Trigonal Ag2FeC2O6 from first principles

The starting structure is that of Na2MgC2O6 (R-3), with Mg replaced by Fe, and Na replaced by Ag.

VASP relaxed the atoms and the lattice in PBE+U, with PBE PAW potentials (C, O, Fe_pv, Ag), a 520 eV cutoff, Gaussian smearing of 0.05 eV, U = 5.3 eV on Fe d and 5×4×3 k-points along the computed cell's own vectors. r2SCAN was run once at that geometry, with no U, from the same starting spins. The spins are collinear and spin–orbit coupling is left out, so no moment has an orbital part. An atom's moment is the part within a sphere round it, so the atoms' moments needn't add up to the cell's. In a test, such moments on V to Ni lay typically 0.2 to 0.4 μB from measured ordered moments. In a test, a search of spin orders like the one below ended with antiparallel spins for three in four known antiferromagnets, and with parallel ones for seven in eight ferromagnets.

Computing times, on virtual CPUs of a shared server
Method | k-points | Work | Runs | Total CPU time
PBE+U (VASP) | 5×4×3 | 1 cell of 22 atoms, relaxed | 8 | 5 h
r2SCAN (VASP) | 5×4×3 | 1 cell of 22 atoms, fixed geometry | 1 | 84 min
A total includes any relaxation, mostly from another method's geometry, and further runs for band edges, spin states, other properties or references, whose cells and meshes can differ.

The PBE+U formation energy is against the pure elements, each relaxed by the same method but with no U on Fe. It includes the fitted corrections of Wang et al. (2021) that the Materials Project uses: −0.687 eV for each O and −2.256 eV for each Fe. In a test on known compounds, such values lay typically 0.05 eV per atom from measured enthalpies, and over 0.18 in one case of ten. It doesn't show whether the crystal is stable against other compounds.

The crystal is trigonal (R-3). Its 22-atom cell in fractional coordinates:
a, b, c = 5.088, 6.507, 8.26 Å; α, β, γ = 107.82°, 90°, 90°
C 0.5 0.6905 0.9047
C 0.5 0.3095 0.0953
C 0 0.1905 0.4047
C 0 0.8095 0.5953
O 0.4188 0.4516 0.2341
O 0.7505 0.2823 0.0648
O 0.3308 0.2011 0.9836
O 0.5812 0.5484 0.7659
O 0.6692 0.7989 0.0164
O 0.2495 0.7177 0.9352
O 0.9188 0.9516 0.7341
O 0.2505 0.7823 0.5648
O 0.8308 0.7011 0.4836
O 0.0812 0.0484 0.2659
O 0.1692 0.2989 0.5164
O 0.7495 0.2177 0.4352
Fe 0 0 0
Fe 0.5 0.5 0.5
Ag 0 0.3964 0.8018
Ag 0 0.6036 0.1982
Ag 0.5 0.8964 0.3018
Ag 0.5 0.1036 0.6982

Spin moments in μB, in the same order of atoms:
PBE+U: 0.00 0.00 0.00 0.00 −0.01 0.02 0.01 −0.01 0.01 0.02 0.01 −0.02 −0.01 0.01 −0.01 −0.02 3.77 −3.77 0.00 0.00 0.00 0.00
r2SCAN: 0.00 0.00 0.00 0.00 −0.02 0.03 0.02 −0.02 0.02 0.03 0.02 −0.03 −0.02 0.02 −0.02 −0.03 3.69 −3.69 0.00 0.00 0.00 0.00

Property | Method and value
Net spin moment of the 22-atom cell | PBE+U gives 0.00 μB, r2SCAN gives 0.00 μB
Formation energy | PBE+U gives −1.371 eV/atom
Volume | PBE+U gives 11.83 Å³ per atom

In PBE+U the state given has antiparallel spins that cancel, and a gap at the computed k-points. Its spins started with sizes of 5 μB on Fe. The cell was doubled to hold this order. The crystal was first relaxed from a start with parallel spins, and two other patterns of signs were then tried at that geometry. The lower lay 4 meV per atom of Fe below the first state, so it was relaxed in its turn and is the one given. The first had parallel spins, with a net moment of 8.00 μB for this cell. So small a difference leaves the true order open. The relaxation kept the symmetry of the atoms and their starting spins. Any distortions of under 0.02 Å were then averaged out.